Relaxed structures: W7Mo

In W7Mo, every Mo atom was replaced by Nb or Re. Each began in the structure of W7Mo, and the atoms and the lattice relaxed within its symmetry.

W7Nb (P-4m2), relaxed in r2SCAN (VASP):
{"group": "P-4m2", "cell": {"a": 5.088, "c": 5.071}, "sites": [["Nb", "1b", 0.5, 0.5, 0], ["W", "1c", 0.5, 0.5, 0.5], ["W", "2g", 0, 0.5, 0.2547], ["W", "4j", 0, 0.2496, 0.7523]]}

W7Nb (P-4m2), relaxed in PBE (CP2K):
{"group": "P-4m2", "cell": {"a": 5.102, "c": 5.086}, "sites": [["Nb", "1b", 0.5, 0.5, 0], ["W", "1c", 0.5, 0.5, 0.5], ["W", "2g", 0, 0.5, 0.2551], ["W", "4j", 0, 0.2495, 0.7521]]}

W7Re (P-4m2), relaxed in PBEsol (GPAW):
{"group": "P-4m2", "cell": {"a": 5.012, "c": 5.026}, "sites": [["Re", "1b", 0.5, 0.5, 0], ["W", "1c", 0.5, 0.5, 0.5], ["W", "2g", 0, 0.5, 0.2467], ["W", "4j", 0, 0.2501, 0.7477]]}

W7Re (P-4m2), relaxed in PBE (CP2K):
{"group": "P-4m2", "cell": {"a": 5.05, "c": 5.063}, "sites": [["Re", "1b", 0.5, 0.5, 0], ["W", "1c", 0.5, 0.5, 0.5], ["W", "2g", 0, 0.5, 0.2465], ["W", "4j", 0, 0.25, 0.7476]]}
